Relaxed structures: TaWMo2

In TaWMo2, one Mo atom in 16 was replaced by Fe, Ag or Hf. All runs used one cell of 32 atoms, in which the atoms and the lattice relaxed.

TaWMo2 (Fm-3m), relaxed in PBEsol (VASP):
{"group": "Fm-3m", "cell": {"a": 6.336}, "sites": [["Mo", "8c", 0.25, 0.25, 0.25], ["Ta", "4b", 0, 0, 0.5], ["W", "4a", 0, 0, 0]]}

Fe substituting for Mo in TaWMo2 (Fm-3m), 1 in 16, relaxed in PBEsol (VASP):
{"group": "F-43m", "cell": {"a": 12.635}, "sites": [["Fe", "4a", 0, 0, 0], ["Mo", "4b", 0, 0, 0.5], ["Mo", "4c", 0.25, 0.25, 0.25], ["Mo", "4d", 0.25, 0.25, 0.75], ["Mo", "24f", 0, 0, 0.2483], ["Mo", "24g", 0, 0.25, 0.75], ["Ta", "16e", 0.1232, 0.1232, 0.8768], ["Ta", "16e", 0.125, 0.125, 0.375], ["W", "16e", 0.1248, 0.1248, 0.1248], ["W", "16e", 0.1258, 0.1258, 0.6258]]}

Ag substituting for Mo in TaWMo2 (Fm-3m), 1 in 16, relaxed in PBEsol (VASP):
{"group": "F-43m", "cell": {"a": 12.684}, "sites": [["Ag", "4a", 0, 0, 0], ["Mo", "4b", 0, 0, 0.5], ["Mo", "4c", 0.25, 0.25, 0.25], ["Mo", "4d", 0.25, 0.25, 0.75], ["Mo", "24f", 0, 0, 0.2485], ["Mo", "24g", 0.0003, 0.25, 0.75], ["Ta", "16e", 0.1246, 0.1246, 0.3754], ["Ta", "16e", 0.126, 0.126, 0.874], ["W", "16e", 0.1256, 0.1256, 0.6256], ["W", "16e", 0.1277, 0.1277, 0.1277]]}

Hf substituting for Mo in TaWMo2 (Fm-3m), 1 in 16, relaxed in PBEsol (VASP):
{"group": "F-43m", "cell": {"a": 12.705}, "sites": [["Hf", "4a", 0, 0, 0], ["Mo", "4b", 0, 0, 0.5], ["Mo", "4c", 0.25, 0.25, 0.25], ["Mo", "4d", 0.25, 0.25, 0.75], ["Mo", "24f", 0, 0, 0.2497], ["Mo", "24g", 0, 0.25, 0.75], ["Ta", "16e", 0.1245, 0.1245, 0.3755], ["Ta", "16e", 0.1272, 0.1272, 0.8728], ["W", "16e", 0.1244, 0.1244, 0.6244], ["W", "16e", 0.1272, 0.1272, 0.1272]]}
